Crystal record: AuSe2Br6 (P-1)

The starting structure is a calculated one, made by putting other elements into a structure from the Materials Project or the Crystallography Open Database and relaxing it with the learned potential PET-OMat.

We optimised the atoms and lattice with plane-wave r2SCAN+D3(BJ) in VASP, keeping the symmetry.

Computing times, on virtual CPUs of a shared Intel Xeon server
Method | k-points | One run
r2SCAN+D3(BJ) (VASP) | 8×5×4 | not given
r2SCAN+D3(BJ) (GPAW) | 8×5×4 | 4.5 min on 8 CPUs
r2SCAN+D4 (VASP) | 8×5×4 | not given
MS-B86bl (VASP) | 8×5×4 | not given
One run is the wall time to compute the 9-atom cell from scratch, at fixed geometry with those k-points, plus any analysis of its bands, orbitals and charges, which differs between methods.

The formation energy's elemental references include the Br2 molecule. The density of states is a broadened average over interpolated bands, and can be 20% or more from the value at the Fermi level itself.

Formation energy (eV/atom): r2SCAN+D3(BJ) gives −0.315
Volume per atom (Å³): r2SCAN+D3(BJ) gives 30.95
Density of states at E_F (states/eV per atom): r2SCAN+D3(BJ) gives 0.34

It has no band gap in r2SCAN+D3(BJ), and the states at the Fermi level are mainly Br p, Au d and Se p. The hybrid HSE06+D3(BJ) in the program VASP has no result, as it failed a test of convergence.

data_AuSe2Br6
_symmetry_space_group_name_H-M 'P-1'
_symmetry_Int_Tables_number 2
_cell_length_a 4.304
_cell_length_b 7.65
_cell_length_c 8.802
_cell_angle_alpha 102.98
_cell_angle_beta 98.89
_cell_angle_gamma 91.19
loop_
_atom_site_label
_atom_site_fract_x
_atom_site_fract_y
_atom_site_fract_z
Se1 0.3474 0.23 0.2256
Br1 0.0979 0.4951 0.2094
Br2 0.2612 0.1965 0.4733
Br3 0.3092 0.1481 0.8346
Au1 0 0 0